Relaxed structures: GaAlCO

In GaAlCO, one Al atom in 9 was replaced by Si or Zn. All runs used one cell of 36 atoms, in which the atoms and the lattice relaxed.

Si substituting for Al in GaAlCO (P3m1), 1 in 9, relaxed in PBEsol (Quantum ESPRESSO):
{"group": "R3m", "cell": {"a": 9.851, "c": 15.342}, "sites": [["Al", "3a", 0, 0, 0.2212], ["Al", "3a", 0, 0, 0.8884], ["Al", "18c", 0.0018, 0.3277, 0.8879], ["C", "3a", 0, 0, 0.0935], ["C", "3a", 0, 0, 0.4254], ["C", "3a", 0, 0, 0.7611], ["C", "18c", 0.0002, 0.3327, 0.0947], ["Ga", "9b", 0.1049, 0.5524, 0.0677], ["Ga", "9b", 0.1102, 0.5551, 0.3967], ["Ga", "9b", 0.1108, 0.5554, 0.7354], ["O", "9b", 0.0541, 0.5271, 0.262], ["O", "9b", 0.1092, 0.5546, 0.5892], ["O", "9b", 0.1098, 0.2196, 0.2567], ["Si", "3a", 0, 0, 0.5416]]}

Zn substituting for Al in GaAlCO (P3m1), 1 in 9, relaxed in PBEsol (Quantum ESPRESSO):
{"group": "R3m", "cell": {"a": 9.81, "c": 15.197}, "sites": [["Al", "3a", 0, 0, 0.2488], ["Al", "3a", 0, 0, 0.8848], ["Al", "18c", 0.0054, 0.3351, 0.5554], ["C", "3a", 0, 0, 0.1165], ["C", "3a", 0, 0, 0.3914], ["C", "3a", 0, 0, 0.7578], ["C", "18c", 0.0014, 0.3336, 0.761], ["Ga", "9b", 0.1016, 0.5508, 0.0629], ["Ga", "9b", 0.1086, 0.2172, 0.0764], ["Ga", "9b", 0.1111, 0.2221, 0.731], ["O", "9b", 0.0853, 0.5427, 0.9241], ["O", "9b", 0.0934, 0.5467, 0.2556], ["O", "9b", 0.1083, 0.2165, 0.9242], ["Zn", "3a", 0, 0, 0.5297]]}
